Relaxed structures: V5CN4

Biaxial strain was applied to V5CN4 in the (11-20) plane. Positive strain is tensile. Indices refer to the conventional cell of the ordered crystal (R-3m). On the cubic axes of the simpler crystal in which C and N aren't told apart, (11-20) is of the type {110}. The atoms and the rest of the lattice relaxed, so that the only stress is the imposed one.

V5CN4 (R-3m), unstable to distortion according to a learned potential, relaxed in r2SCAN:
{"group": "R-3m", "cell": {"a": 2.907, "c": 35.599}, "sites": [["C", "3b", 0, 0, 0.5], ["N", "6c", 0, 0, 0.0991], ["N", "6c", 0, 0, 0.3004], ["V", "3a", 0, 0, 0], ["V", "6c", 0, 0, 0.1983], ["V", "6c", 0, 0, 0.3988]]}

V5CN4 (R-3m), unstable to distortion according to a learned potential, relaxed in PBEsol:
{"group": "R-3m", "cell": {"a": 2.887, "c": 35.384}, "sites": [["C", "3b", 0, 0, 0.5], ["N", "6c", 0, 0, 0.0992], ["N", "6c", 0, 0, 0.3004], ["V", "3a", 0, 0, 0], ["V", "6c", 0, 0, 0.1989], ["V", "6c", 0, 0, 0.3991]]}

V5CN4 (R-3m), -2% biaxial strain in the (11-20) plane, relaxed in r2SCAN:
{"group": "C2/m", "cell": {"a": 4.934, "b": 2.955, "c": 11.747, "beta": 98.05}, "sites": [["C", "2d", 0, 0.5, 0.5], ["N", "4i", 0.0978, 0, 0.2972], ["N", "4i", 0.1985, 0.5, 0.0987], ["V", "2a", 0, 0, 0], ["V", "4i", 0.104, 0.5, 0.8039], ["V", "4i", 0.1959, 0, 0.5954]]}

V5CN4 (R-3m), -2% biaxial strain in the (11-20) plane, relaxed in PBEsol:
{"group": "C2/m", "cell": {"a": 4.9, "b": 2.935, "c": 11.675, "beta": 98.04}, "sites": [["C", "2d", 0, 0.5, 0.5], ["N", "4i", 0.0982, 0, 0.2975], ["N", "4i", 0.1988, 0.5, 0.0987], ["V", "2a", 0, 0, 0], ["V", "4i", 0.1028, 0.5, 0.8032], ["V", "4i", 0.1971, 0, 0.5969]]}

V5CN4 (R-3m), -1% biaxial strain in the (11-20) plane, relaxed in r2SCAN:
{"group": "C2/m", "cell": {"a": 4.984, "b": 2.928, "c": 11.867, "beta": 98.05}, "sites": [["C", "2d", 0, 0.5, 0.5], ["N", "4i", 0.0984, 0, 0.2973], ["N", "4i", 0.1991, 0.5, 0.0987], ["V", "2a", 0, 0, 0], ["V", "4i", 0.1024, 0.5, 0.8036], ["V", "4i", 0.197, 0, 0.5952]]}

V5CN4 (R-3m), -1% biaxial strain in the (11-20) plane, relaxed in PBEsol:
{"group": "C2/m", "cell": {"a": 4.95, "b": 2.908, "c": 11.794, "beta": 98.04}, "sites": [["C", "2d", 0, 0.5, 0.5], ["N", "4i", 0.0988, 0, 0.2977], ["N", "4i", 0.1993, 0.5, 0.0988], ["V", "2a", 0, 0, 0], ["V", "4i", 0.1017, 0.5, 0.8029], ["V", "4i", 0.1979, 0, 0.5968]]}

V5CN4 (R-3m), +1% biaxial strain in the (11-20) plane, relaxed in r2SCAN:
{"group": "C2/m", "cell": {"a": 5.085, "b": 2.887, "c": 12.106, "beta": 98.05}, "sites": [["C", "2d", 0, 0.5, 0.5], ["N", "4i", 0.1, 0, 0.2973], ["N", "4i", 0.2003, 0.5, 0.0987], ["V", "2a", 0, 0, 0], ["V", "4i", 0.0993, 0.5, 0.8035], ["V", "4i", 0.2001, 0, 0.5948]]}

V5CN4 (R-3m), +1% biaxial strain in the (11-20) plane, relaxed in PBEsol:
{"group": "C2/m", "cell": {"a": 5.05, "b": 2.866, "c": 12.032, "beta": 98.04}, "sites": [["C", "2d", 0, 0.5, 0.5], ["N", "4i", 0.0998, 0, 0.2977], ["N", "4i", 0.2001, 0.5, 0.0988], ["V", "2a", 0, 0, 0], ["V", "4i", 0.0998, 0.5, 0.8028], ["V", "4i", 0.2001, 0, 0.5964]]}

V5CN4 (R-3m), +2% biaxial strain in the (11-20) plane, relaxed in r2SCAN:
{"group": "C2/m", "cell": {"a": 5.135, "b": 2.868, "c": 12.226, "beta": 98.05}, "sites": [["C", "2d", 0, 0.5, 0.5], ["N", "4i", 0.1015, 0, 0.2972], ["N", "4i", 0.2017, 0.5, 0.0987], ["V", "2a", 0, 0, 0], ["V", "4i", 0.0957, 0.5, 0.8035], ["V", "4i", 0.2025, 0, 0.5944]]}

V5CN4 (R-3m), +2% biaxial strain in the (11-20) plane, relaxed in PBEsol:
{"group": "C2/m", "cell": {"a": 5.1, "b": 2.847, "c": 12.151, "beta": 98.04}, "sites": [["C", "2d", 0, 0.5, 0.5], ["N", "4i", 0.1007, 0, 0.2976], ["N", "4i", 0.2009, 0.5, 0.0988], ["V", "2a", 0, 0, 0], ["V", "4i", 0.0974, 0.5, 0.8028], ["V", "4i", 0.2019, 0, 0.596]]}

V5CN4 (R-3m), +2% biaxial strain in the (11-20) plane, other dimensions held, relaxed in r2SCAN:
{"group": "C2/m", "cell": {"a": 5.135, "b": 2.907, "c": 12.226, "beta": 98.05}, "sites": [["C", "2d", 0, 0.5, 0.5], ["N", "4i", 0.1006, 0, 0.297], ["N", "4i", 0.201, 0.5, 0.0986], ["V", "2a", 0, 0, 0], ["V", "4i", 0.0976, 0.5, 0.8037], ["V", "4i", 0.201, 0, 0.5941]]}

V5CN4 (R-3m), +2% biaxial strain in the (11-20) plane, other dimensions held, relaxed in PBEsol:
{"group": "C2/m", "cell": {"a": 5.1, "b": 2.887, "c": 12.151, "beta": 98.04}, "sites": [["C", "2d", 0, 0.5, 0.5], ["N", "4i", 0.1001, 0, 0.2974], ["N", "4i", 0.2004, 0.5, 0.0987], ["V", "2a", 0, 0, 0], ["V", "4i", 0.0989, 0.5, 0.8031], ["V", "4i", 0.2007, 0, 0.5957]]}
